Relaxed structures: HfO2

Biaxial strain was applied to HfO2 in the (001) plane. Positive strain is tensile. The atoms and the rest of the lattice relaxed, so that the only stress is the imposed one.

HfO2 (P21/c), -0.75% biaxial strain in the (001) plane, relaxed in r2SCAN (VASP):
{"group": "P2_1/c", "cell": {"a": 5.055, "b": 5.12, "c": 5.305, "beta": 99.22}, "sites": [["Hf", "4e", 0.2766, 0.0414, 0.2082], ["O", "4e", 0.0691, 0.17, 0.8479], ["O", "4e", 0.4463, 0.7424, 0.9778]]}

HfO2 (P21/c), -1.5% biaxial strain in the (001) plane, relaxed in r2SCAN (VASP):
{"group": "P2_1/c", "cell": {"a": 5.016, "b": 5.082, "c": 5.341, "beta": 98.97}, "sites": [["Hf", "4e", 0.2769, 0.0411, 0.2085], ["O", "4e", 0.0676, 0.1747, 0.8526], ["O", "4e", 0.4449, 0.7427, 0.9764]]}

HfO2 (P21/c), -2.25% biaxial strain in the (001) plane, relaxed in r2SCAN (VASP):
{"group": "P2_1/c", "cell": {"a": 4.978, "b": 5.043, "c": 5.38, "beta": 98.73}, "sites": [["Hf", "4e", 0.2769, 0.0408, 0.209], ["O", "4e", 0.0648, 0.1815, 0.859], ["O", "4e", 0.444, 0.7433, 0.9745]]}

HfO2 (P21/c), -2.25% biaxial strain in the (001) plane, other dimensions held, relaxed in r2SCAN (VASP):
{"group": "P2_1/c", "cell": {"a": 4.978, "b": 5.043, "c": 5.266, "beta": 99.27}, "sites": [["Hf", "4e", 0.2786, 0.0414, 0.2078], ["O", "4e", 0.0754, 0.1584, 0.8384], ["O", "4e", 0.4418, 0.7409, 0.9813]]}
